Relaxed structures: Hf2Cu

In Hf2Cu, every Cu atom was replaced by Cd or Au. Each began in the structure of Hf2Cu, and the atoms and the lattice relaxed within its symmetry.

Hf2Cd (I4/mmm), relaxed in PBEsol (VASP):
{"group": "I4/mmm", "cell": {"a": 3.037, "c": 13.601}, "sites": [["Cd", "2a", 0, 0, 0], ["Hf", "4e", 0, 0, 0.3286]]}

Hf2Cd (I4/mmm), relaxed in LDA (Quantum ESPRESSO):
{"group": "I4/mmm", "cell": {"a": 3.003, "c": 13.431}, "sites": [["Cd", "2a", 0, 0, 0], ["Hf", "4e", 0, 0, 0.3296]]}

Hf2Au (I4/mmm), relaxed in LDA (Quantum ESPRESSO):
{"group": "I4/mmm", "cell": {"a": 3.183, "c": 11.39}, "sites": [["Au", "2a", 0, 0, 0], ["Hf", "4e", 0, 0, 0.3382]]}

Hf2Cd (I4/mmm), held on the lattice of Hf2Cu, relaxed in PBEsol (VASP):
{"group": "I4/mmm", "cell": {"a": 3.137, "c": 10.982}, "sites": [["Cd", "2a", 0, 0, 0], ["Hf", "4e", 0, 0, 0.3347]]}

Hf2Cd (I4/mmm), held on the lattice of Hf2Cu, relaxed in LDA (Quantum ESPRESSO):
{"group": "I4/mmm", "cell": {"a": 3.107, "c": 10.847}, "sites": [["Cd", "2a", 0, 0, 0], ["Hf", "4e", 0, 0, 0.3348]]}
